Relaxed structures: ZrTiTa2Si2

In ZrTiTa2Si2, every Ta atom was replaced by V, Nb, Mo or W. Each began in the structure of ZrTiTa2Si2, and the atoms and the lattice relaxed within its symmetry.

ZrTiTa2Si2 (P4mm), relaxed in revTPSS (VASP):
{"group": "P4mm", "cell": {"a": 3.767, "c": 7.236}, "sites": [["Si", "1a", 0, 0, 0.2666], ["Si", "1b", 0.5, 0.5, 0.733], ["Ta", "2c", 0, 0.5, 0.0025], ["Ti", "1b", 0.5, 0.5, 0.3584], ["Zr", "1a", 0, 0, 0.637]]}

ZrTiV2Si2 (P4mm), relaxed in PBEsol (our DFT code):
{"group": "P4mm", "cell": {"a": 3.577, "c": 7.061}, "sites": [["Si", "1a", 0, 0, 0.2543], ["Si", "1b", 0.5, 0.5, 0.749], ["Ti", "1b", 0.5, 0.5, 0.3565], ["V", "2c", 0, 0.5, 0.0025], ["Zr", "1a", 0, 0, 0.6353]]}

ZrTiV2Si2 (P4mm), relaxed in r2SCAN-L (VASP):
{"group": "P4mm", "cell": {"a": 3.611, "c": 7.092}, "sites": [["Si", "1a", 0, 0, 0.2533], ["Si", "1b", 0.5, 0.5, 0.75], ["Ti", "1b", 0.5, 0.5, 0.3561], ["V", "2c", 0, 0.5, 0.0026], ["Zr", "1a", 0, 0, 0.6353]]}

ZrTiV2Si2 (P4mm), relaxed in revTPSS (VASP):
{"group": "P4mm", "cell": {"a": 3.586, "c": 7.072}, "sites": [["Si", "1a", 0, 0, 0.254], ["Si", "1b", 0.5, 0.5, 0.7494], ["Ti", "1b", 0.5, 0.5, 0.3565], ["V", "2c", 0, 0.5, 0.0024], ["Zr", "1a", 0, 0, 0.6353]]}

ZrTiV2Si2 (P4mm), relaxed in HSE06 (our DFT code):
{"group": "P4mm", "cell": {"a": 3.589, "c": 7.084}, "sites": [["Si", "1a", 0, 0, 0.2519], ["Si", "1b", 0.5, 0.5, 0.7523], ["Ti", "1b", 0.5, 0.5, 0.3564], ["V", "2c", 0, 0.5, 0.0027], ["Zr", "1a", 0, 0, 0.6341]]}

ZrTiNb2Si2 (P4mm), relaxed in PBEsol (our DFT code):
{"group": "P4mm", "cell": {"a": 3.743, "c": 7.269}, "sites": [["Nb", "2c", 0, 0.5, 0.0024], ["Si", "1a", 0, 0, 0.2683], ["Si", "1b", 0.5, 0.5, 0.7308], ["Ti", "1b", 0.5, 0.5, 0.3605], ["Zr", "1a", 0, 0, 0.6354]]}

ZrTiNb2Si2 (P4mm), relaxed in r2SCAN-L (VASP):
{"group": "P4mm", "cell": {"a": 3.78, "c": 7.305}, "sites": [["Nb", "2c", 0, 0.5, 0.0027], ["Si", "1a", 0, 0, 0.2676], ["Si", "1b", 0.5, 0.5, 0.7317], ["Ti", "1b", 0.5, 0.5, 0.3602], ["Zr", "1a", 0, 0, 0.6351]]}

ZrTiNb2Si2 (P4mm), relaxed in revTPSS (VASP):
{"group": "P4mm", "cell": {"a": 3.767, "c": 7.28}, "sites": [["Nb", "2c", 0, 0.5, 0.0024], ["Si", "1a", 0, 0, 0.2683], ["Si", "1b", 0.5, 0.5, 0.7309], ["Ti", "1b", 0.5, 0.5, 0.3602], ["Zr", "1a", 0, 0, 0.6357]]}

ZrTiNb2Si2 (P4mm), relaxed in HSE06 (our DFT code):
{"group": "P4mm", "cell": {"a": 3.76, "c": 7.298}, "sites": [["Nb", "2c", 0, 0.5, 0.0027], ["Si", "1a", 0, 0, 0.2664], ["Si", "1b", 0.5, 0.5, 0.7335], ["Ti", "1b", 0.5, 0.5, 0.3611], ["Zr", "1a", 0, 0, 0.6336]]}

ZrTiMo2Si2 (P4mm), relaxed in PBEsol (our DFT code):
{"group": "P4mm", "cell": {"a": 3.678, "c": 7.087}, "sites": [["Mo", "2c", 0, 0.5, 0.0026], ["Si", "1a", 0, 0, 0.2669], ["Si", "1b", 0.5, 0.5, 0.7329], ["Ti", "1b", 0.5, 0.5, 0.3544], ["Zr", "1a", 0, 0, 0.6406]]}

ZrTiMo2Si2 (P4mm), relaxed in r2SCAN-L (VASP):
{"group": "P4mm", "cell": {"a": 3.714, "c": 7.123}, "sites": [["Mo", "2c", 0, 0.5, 0.0027], ["Si", "1a", 0, 0, 0.2663], ["Si", "1b", 0.5, 0.5, 0.7334], ["Ti", "1b", 0.5, 0.5, 0.355], ["Zr", "1a", 0, 0, 0.6399]]}

ZrTiMo2Si2 (P4mm), relaxed in revTPSS (VASP):
{"group": "P4mm", "cell": {"a": 3.695, "c": 7.089}, "sites": [["Mo", "2c", 0, 0.5, 0.0025], ["Si", "1a", 0, 0, 0.2663], ["Si", "1b", 0.5, 0.5, 0.7336], ["Ti", "1b", 0.5, 0.5, 0.3543], ["Zr", "1a", 0, 0, 0.6407]]}

ZrTiMo2Si2 (P4mm), relaxed in HSE06 (our DFT code):
{"group": "P4mm", "cell": {"a": 3.69, "c": 7.102}, "sites": [["Mo", "2c", 0, 0.5, 0.0025], ["Si", "1a", 0, 0, 0.2652], ["Si", "1b", 0.5, 0.5, 0.7353], ["Ti", "1b", 0.5, 0.5, 0.3559], ["Zr", "1a", 0, 0, 0.6385]]}

ZrTiW2Si2 (P4mm), unstable to distortion according to a learned potential, relaxed in PBEsol (our DFT code):
{"group": "P4mm", "cell": {"a": 3.705, "c": 7.064}, "sites": [["Si", "1a", 0, 0, 0.2672], ["Si", "1b", 0.5, 0.5, 0.7326], ["Ti", "1b", 0.5, 0.5, 0.3524], ["W", "2c", 0, 0.5, 0.0027], ["Zr", "1a", 0, 0, 0.6423]]}

ZrTiW2Si2 (P4mm), unstable to distortion according to a learned potential, relaxed in r2SCAN-L (VASP):
{"group": "P4mm", "cell": {"a": 3.74, "c": 7.091}, "sites": [["Si", "1a", 0, 0, 0.2663], ["Si", "1b", 0.5, 0.5, 0.7335], ["Ti", "1b", 0.5, 0.5, 0.353], ["W", "2c", 0, 0.5, 0.0027], ["Zr", "1a", 0, 0, 0.6417]]}

ZrTiW2Si2 (P4mm), unstable to distortion according to a learned potential, relaxed in revTPSS (VASP):
{"group": "P4mm", "cell": {"a": 3.698, "c": 7.068}, "sites": [["Si", "1a", 0, 0, 0.2664], ["Si", "1b", 0.5, 0.5, 0.734], ["Ti", "1b", 0.5, 0.5, 0.3521], ["W", "2c", 0, 0.5, 0.0026], ["Zr", "1a", 0, 0, 0.6423]]}

ZrTiW2Si2 (P4mm), unstable to distortion according to a learned potential, relaxed in HSE06 (our DFT code):
{"group": "P4mm", "cell": {"a": 3.719, "c": 7.076}, "sites": [["Si", "1a", 0, 0, 0.2658], ["Si", "1b", 0.5, 0.5, 0.735], ["Ti", "1b", 0.5, 0.5, 0.3529], ["W", "2c", 0, 0.5, 0.0028], ["Zr", "1a", 0, 0, 0.6408]]}

ZrTiV2Si2 (P4mm), held on the lattice of ZrTiTa2Si2, relaxed in r2SCAN (our DFT code):
{"group": "P4mm", "cell": {"a": 3.786, "c": 7.273}, "sites": [["Si", "1a", 0, 0, 0.2492], ["Si", "1b", 0.5, 0.5, 0.7544], ["Ti", "1b", 0.5, 0.5, 0.3516], ["V", "2c", 0, 0.5, 0.0026], ["Zr", "1a", 0, 0, 0.6395]]}

ZrTiV2Si2 (P4mm), held on the lattice of ZrTiTa2Si2, relaxed in PBEsol (our DFT code):
{"group": "P4mm", "cell": {"a": 3.759, "c": 7.232}, "sites": [["Si", "1a", 0, 0, 0.2502], ["Si", "1b", 0.5, 0.5, 0.7528], ["Ti", "1b", 0.5, 0.5, 0.3524], ["V", "2c", 0, 0.5, 0.0024], ["Zr", "1a", 0, 0, 0.6398]]}

ZrTiV2Si2 (P4mm), held on the lattice of ZrTiTa2Si2, relaxed in r2SCAN-L (VASP):
{"group": "P4mm", "cell": {"a": 3.796, "c": 7.259}, "sites": [["Si", "1a", 0, 0, 0.2496], ["Si", "1b", 0.5, 0.5, 0.7534], ["Ti", "1b", 0.5, 0.5, 0.3515], ["V", "2c", 0, 0.5, 0.0029], ["Zr", "1a", 0, 0, 0.6398]]}

ZrTiV2Si2 (P4mm), held on the lattice of ZrTiTa2Si2, relaxed in revTPSS (VASP):
{"group": "P4mm", "cell": {"a": 3.766, "c": 7.239}, "sites": [["Si", "1a", 0, 0, 0.2501], ["Si", "1b", 0.5, 0.5, 0.7532], ["Ti", "1b", 0.5, 0.5, 0.3522], ["V", "2c", 0, 0.5, 0.0024], ["Zr", "1a", 0, 0, 0.6398]]}

ZrTiV2Si2 (P4mm), held on the lattice of ZrTiTa2Si2, relaxed in HSE06 (our DFT code):
{"group": "P4mm", "cell": {"a": 3.779, "c": 7.263}, "sites": [["Si", "1a", 0, 0, 0.248], ["Si", "1b", 0.5, 0.5, 0.7562], ["Ti", "1b", 0.5, 0.5, 0.3525], ["V", "2c", 0, 0.5, 0.0027], ["Zr", "1a", 0, 0, 0.638]]}
